Relaxed structures: ZrTa4C5

Films of ZrTa4C5 with (100) faces were cut to different thicknesses. Each has the bulk's composition, and bare surfaces. Indices refer to the conventional cell of the ordered crystal (C2/m). On the cubic axes of the simpler crystal in which Zr and Ta aren't told apart, (100) is of the type {211}. The in-plane lattice was held at the bulk's, and all atoms relaxed.

ZrTa4C5 (C2/m), relaxed in PBEsol:
{"group": "C2/m", "cell": {"a": 10.51, "b": 3.167, "c": 7.763, "beta": 119.52}, "sites": [["C", "2d", 0, 0.5, 0.5], ["C", "4i", 0.1049, 0, 0.8969], ["C", "4i", 0.2024, 0.5, 0.3065], ["Ta", "4i", 0.0995, 0, 0.3997], ["Ta", "4i", 0.2002, 0.5, 0.7964], ["Zr", "2b", 0, 0.5, 0]]}

The (100) surface of ZrTa4C5 (C2/m), 4.6 Å film, relaxed in PBEsol:
10
Lattice="3.1666 0 0 0 7.7629 0 0 0 16.6994" pbc="T T F"
C 0 3.759 6.596
Ta 0 0.068 6.785
Ta 1.583 2.71 7.248
C 1.583 6.662 7.479
C 0 1.293 8.35
Zr 0 5.174 8.35
C 1.583 3.687 9.22
Ta 1.583 7.638 9.452
Ta 0 2.517 9.915
C 0 6.59 10.103

The (100) surface of ZrTa4C5 (C2/m), 9.1 Å film, relaxed in PBEsol:
20
Lattice="3.1666 0 0 0 7.7629 0 0 0 21.2697" pbc="T T F"
C 0 3.656 6.657
Ta 0 0.164 6.773
C 1.583 6.698 7.334
Ta 1.583 2.706 7.488
Zr 0 5.217 8.21
C 0 1.292 8.434
Ta 1.583 0.008 9.335
C 1.583 3.842 9.275
Ta 0 2.572 10.235
C 0 6.453 10.167
Ta 1.583 5.188 11.035
C 1.583 1.307 11.103
Ta 0 7.752 11.934
C 0 3.918 11.995
C 1.583 6.468 12.835
Zr 1.583 2.543 13.06
Ta 0 5.054 13.782
C 0 1.062 13.936
Ta 1.583 7.596 14.497
C 1.583 4.104 14.613

The (100) surface of ZrTa4C5 (C2/m), 13.7 Å film, relaxed in PBEsol:
30
Lattice="3.1666 0 0 0 7.7629 0 0 0 25.8401" pbc="T T F"
C 0 3.648 6.645
Ta 0 0.146 6.771
C 1.583 6.683 7.327
Ta 1.583 2.698 7.473
Zr 0 5.206 8.209
C 0 1.273 8.425
C 1.583 3.847 9.266
Ta 1.583 7.756 9.355
Ta 0 2.562 10.181
C 0 6.471 10.194
Ta 1.583 5.182 11.018
C 1.583 1.271 11.087
C 0 3.945 11.96
Ta 0 7.754 12.042
Zr 1.583 2.586 12.92
C 1.583 6.467 12.92
Ta 0 5.181 13.798
C 0 1.226 13.88
C 1.583 3.901 14.753
Ta 1.583 7.752 14.822
C 0 6.463 15.646
Ta 0 2.61 15.659
Ta 1.583 5.179 16.485
C 1.583 1.324 16.574
C 0 3.898 17.415
Zr 0 7.728 17.632
Ta 1.583 2.474 18.367
C 1.583 6.251 18.513
Ta 0 5.025 19.07
C 0 1.523 19.195

The (100) surface of ZrTa4C5 (C2/m), 18.3 Å film, relaxed in PBEsol:
40
Lattice="3.1666 0 0 0 7.7629 0 0 0 30.4104" pbc="T T F"
C 0 3.653 6.642
Ta 0 0.147 6.763
C 1.583 6.688 7.329
Ta 1.583 2.697 7.464
Zr 0 5.202 8.207
C 0 1.273 8.422
C 1.583 3.849 9.265
Ta 1.583 7.753 9.351
Ta 0 2.569 10.174
C 0 6.475 10.189
Ta 1.583 5.19 11.033
C 1.583 1.271 11.082
C 0 3.939 11.956
Ta 0 7.754 12.046
Zr 1.583 2.595 12.917
C 1.583 6.453 12.913
Ta 0 5.178 13.829
C 0 1.241 13.877
C 1.583 3.916 14.769
Ta 1.583 7.737 14.763
Ta 0 2.609 15.647
C 0 6.43 15.641
C 1.583 1.342 16.534
Ta 1.583 5.167 16.581
C 0 3.892 17.498
Zr 0 7.751 17.493
Ta 1.583 2.592 18.364
C 1.583 6.407 18.455
C 0 1.312 19.329
Ta 0 5.156 19.377
Ta 1.583 0.014 20.236
C 1.583 3.871 20.222
Ta 0 2.593 21.06
C 0 6.497 21.146
C 1.583 1.31 21.988
Zr 1.583 5.144 22.203
Ta 0 7.649 22.946
C 0 3.657 23.081
Ta 1.583 2.436 23.647
C 1.583 6.693 23.768
